Relaxed structures: SrCaMgP2

The outermost plane of Ca on both faces of a (110) film of SrCaMgP2 was replaced by Cd, Ba or Hg. The film has 20 atoms in its cell. They relaxed, at the in-plane lattice that an earlier step gave it.

A (110) film of SrCaMgP2, about 8 Å thick (on the ordered crystal's own axes), relaxed in PBEsol (our DFT code):
20
Lattice="6.926 0 0 0 8.5034 0 0 0 20.9645" pbc="T T F"
Ca 1.036 8.078 6.729
P 6.514 5.869 7.053
Sr 3.606 5.453 7.367
P 6.778 1.481 8.295
Mg 2.305 1.978 8.26
P 3.217 8.123 8.623
Mg 5.763 7.599 8.739
Sr 0.029 4.303 9.515
P 3.06 3.812 9.732
Ca 4.726 1.647 10.285
Ca 1.263 0.468 10.679
P 6.523 6.807 11.233
Sr 3.492 6.316 11.45
Mg 2.3 3.02 12.225
P 6.68 2.496 12.342
Mg 5.768 0.138 12.705
P 3.315 0.635 12.669
Sr 0.143 5.166 13.597
P 3.051 4.75 13.911
Ca 4.499 2.541 14.235

A (110) film of SrCaMgP2, about 8 Å thick (on the ordered crystal's own axes), relaxed in r2SCAN (VASP):
20
Lattice="6.926 0 0 0 8.5034 0 0 0 20.9645" pbc="T T F"
Ca 1.041 8.101 6.64
P 6.523 5.875 6.995
Sr 3.58 5.431 7.325
P 6.786 1.488 8.254
Mg 2.304 1.965 8.257
P 3.232 8.131 8.581
Mg 5.769 7.615 8.672
Sr 0.011 4.312 9.498
P 3.047 3.785 9.743
Ca 4.739 1.632 10.287
Ca 1.276 0.484 10.677
P 6.51 6.834 11.222
Sr 3.474 6.307 11.466
Mg 2.306 3.004 12.292
P 6.695 2.488 12.384
Mg 5.767 0.15 12.707
P 3.323 0.627 12.71
Sr 0.117 5.188 13.64
P 3.06 4.744 13.969
Ca 4.504 2.518 14.324

A (110) film of SrCaMgP2, about 8 Å thick (on the ordered crystal's own axes), with Cd for the outermost Ca, relaxed in PBEsol (our DFT code):
20
Lattice="6.926 0 0 0 8.5034 0 0 0 20.506" pbc="T T F"
P 6.554 5.859 6.829
Sr 3.555 5.553 7.008
Cd 1.079 7.836 7.126
Mg 2.274 1.942 7.967
P 6.783 1.431 8.127
P 3.235 8.116 8.515
Mg 5.725 7.539 8.588
Sr 0.045 4.294 9.301
P 3.083 3.851 9.386
Ca 4.7 1.666 10
Ca 1.237 0.45 10.506
P 6.546 6.768 11.12
Sr 3.508 6.325 11.205
Mg 2.262 3.08 11.918
P 6.698 2.503 11.992
P 3.32 0.685 12.379
Mg 5.737 0.173 12.539
Cd 4.542 2.783 13.38
Sr 0.092 5.066 13.499
P 3.091 4.76 13.677

A (110) film of SrCaMgP2, about 8 Å thick (on the ordered crystal's own axes), with Cd for the outermost Ca, relaxed in r2SCAN (VASP):
20
Lattice="6.926 0 0 0 8.5034 0 0 0 20.506" pbc="T T F"
P 6.57 5.856 6.777
Sr 3.528 5.518 6.956
Cd 1.081 7.862 7.028
Mg 2.279 1.933 7.96
P 6.789 1.442 8.081
Mg 5.728 7.564 8.503
P 3.244 8.114 8.468
Sr 0.029 4.303 9.294
P 3.072 3.821 9.398
Ca 4.713 1.649 10.011
Ca 1.25 0.467 10.495
P 6.535 6.798 11.108
Sr 3.492 6.316 11.212
P 6.707 2.505 12.038
Mg 2.265 3.055 12.003
P 3.326 0.673 12.425
Mg 5.742 0.182 12.546
Cd 4.544 2.757 13.479
Sr 0.065 5.101 13.55
P 3.107 4.763 13.729

A (110) film of SrCaMgP2, about 8 Å thick (on the ordered crystal's own axes), with Ba for the outermost Ca, relaxed in PBEsol (our DFT code):
20
Lattice="6.926 0 0 0 8.5034 0 0 0 20.506" pbc="T T F"
Ba 1.021 8.207 5.974
P 6.477 5.843 6.785
Sr 3.561 5.468 7.208
P 6.779 1.502 8.043
Mg 2.322 1.97 8.045
P 3.242 8.135 8.399
Mg 5.814 7.616 8.464
Sr 0.024 4.293 9.281
P 3.056 3.798 9.545
Ca 4.737 1.633 10.07
Ca 1.274 0.482 10.436
P 6.519 6.821 10.962
Sr 3.487 6.326 11.225
Mg 2.351 3.003 12.042
P 6.705 2.484 12.107
Mg 5.785 0.146 12.461
P 3.316 0.613 12.463
Sr 0.098 5.151 13.298
P 3.014 4.776 13.721
Ba 4.484 2.412 14.532

A (110) film of SrCaMgP2, about 8 Å thick (on the ordered crystal's own axes), with Ba for the outermost Ca, relaxed in r2SCAN (VASP):
20
Lattice="6.926 0 0 0 8.5034 0 0 0 20.506" pbc="T T F"
Ba 1.007 8.24 5.854
P 6.484 5.854 6.721
Sr 3.527 5.457 7.17
P 6.794 1.508 7.999
Mg 2.323 1.952 8.043
Mg 5.827 7.631 8.401
P 3.264 8.144 8.366
Sr 0.005 4.301 9.262
P 3.047 3.773 9.553
Ca 4.754 1.617 10.065
Ca 1.291 0.498 10.441
P 6.51 6.846 10.953
Sr 3.468 6.318 11.244
P 6.727 2.475 12.14
Mg 2.364 2.988 12.105
Mg 5.786 0.164 12.463
P 3.331 0.608 12.507
Sr 0.064 5.162 13.336
P 3.021 4.765 13.785
Ba 4.47 2.379 14.652

A (110) film of SrCaMgP2, about 8 Å thick (on the ordered crystal's own axes), with Hg for the outermost Ca, relaxed in PBEsol (our DFT code):
20
Lattice="6.926 0 0 0 8.5034 0 0 0 20.506" pbc="T T F"
P 6.524 5.843 6.8
Sr 3.56 5.541 7
Hg 1.154 7.69 7.204
Mg 2.248 1.923 7.954
P 6.771 1.427 8.145
P 3.249 8.126 8.539
Mg 5.731 7.555 8.562
Sr 0.042 4.29 9.306
P 3.067 3.851 9.379
Ca 4.687 1.675 9.997
Ca 1.224 0.44 10.509
P 6.529 6.768 11.127
Sr 3.505 6.329 11.2
Mg 2.268 3.064 11.944
P 6.711 2.493 11.967
P 3.308 0.688 12.361
Mg 5.711 0.193 12.552
Hg 4.617 2.929 13.302
Sr 0.097 5.078 13.506
P 3.061 4.776 13.706

A (110) film of SrCaMgP2, about 8 Å thick (on the ordered crystal's own axes), with Hg for the outermost Ca, relaxed in r2SCAN (VASP):
20
Lattice="6.926 0 0 0 8.5034 0 0 0 20.506" pbc="T T F"
P 6.535 5.835 6.742
Sr 3.543 5.493 6.944
Hg 1.17 7.692 7.119
Mg 2.248 1.912 7.943
P 6.773 1.442 8.101
Mg 5.732 7.591 8.452
P 3.256 8.12 8.494
Sr 0.026 4.301 9.304
P 3.055 3.819 9.385
Ca 4.696 1.656 10.008
Ca 1.233 0.459 10.498
P 6.518 6.8 11.121
Sr 3.489 6.318 11.203
P 6.719 2.499 12.012
Mg 2.269 3.028 12.054
P 3.31 0.674 12.405
Mg 5.711 0.204 12.563
Hg 4.633 2.927 13.387
Sr 0.08 5.126 13.562
P 3.072 4.784 13.764
